Relaxed structures: ZnNi2O4

The crystal structure of ZnNi2O4 was changed from I41/a to Cmcm or I41/amd. The composition was held, and the atoms and the lattice relaxed within each structure's symmetry.

ZnNi2O4 (started in I41/a), spin-polarized, relaxed in LDA (CP2K):
{"group": "I4_1/amd", "origin": 2, "cell": {"a": 5.704, "c": 8.068}, "sites": [["Ni", "8d", 0, 0, 0.5], ["O", "16h", 0, 0.0271, 0.2636], ["Zn", "4a", 0, 0.25, 0.875]]}

ZnNi2O4 (Cmcm), not the ground state, unstable to distortion according to a learned potential, relaxed in PBEsol (VASP) (doubtful):
{"group": "Cmcm", "cell": {"a": 2.876, "b": 9.261, "c": 9.23}, "sites": [["Ni", "8f", 0, 0.1339, 0.5697], ["O", "4b", 0, 0.5, 0], ["O", "4c", 0, 0.0437, 0.75], ["O", "8f", 0, 0.2274, 0.1101], ["Zn", "4c", 0, 0.3921, 0.75]]}

ZnNi2O4 (Cmcm), not the ground state, unstable to distortion according to a learned potential, relaxed in LDA (CP2K) (doubtful):
{"group": "Cmcm", "cell": {"a": 2.843, "b": 9.139, "c": 9.123}, "sites": [["Ni", "8f", 0, 0.1335, 0.5698], ["O", "4b", 0, 0.5, 0], ["O", "4c", 0, 0.0433, 0.75], ["O", "8f", 0, 0.227, 0.1102], ["Zn", "4c", 0, 0.3904, 0.75]]}
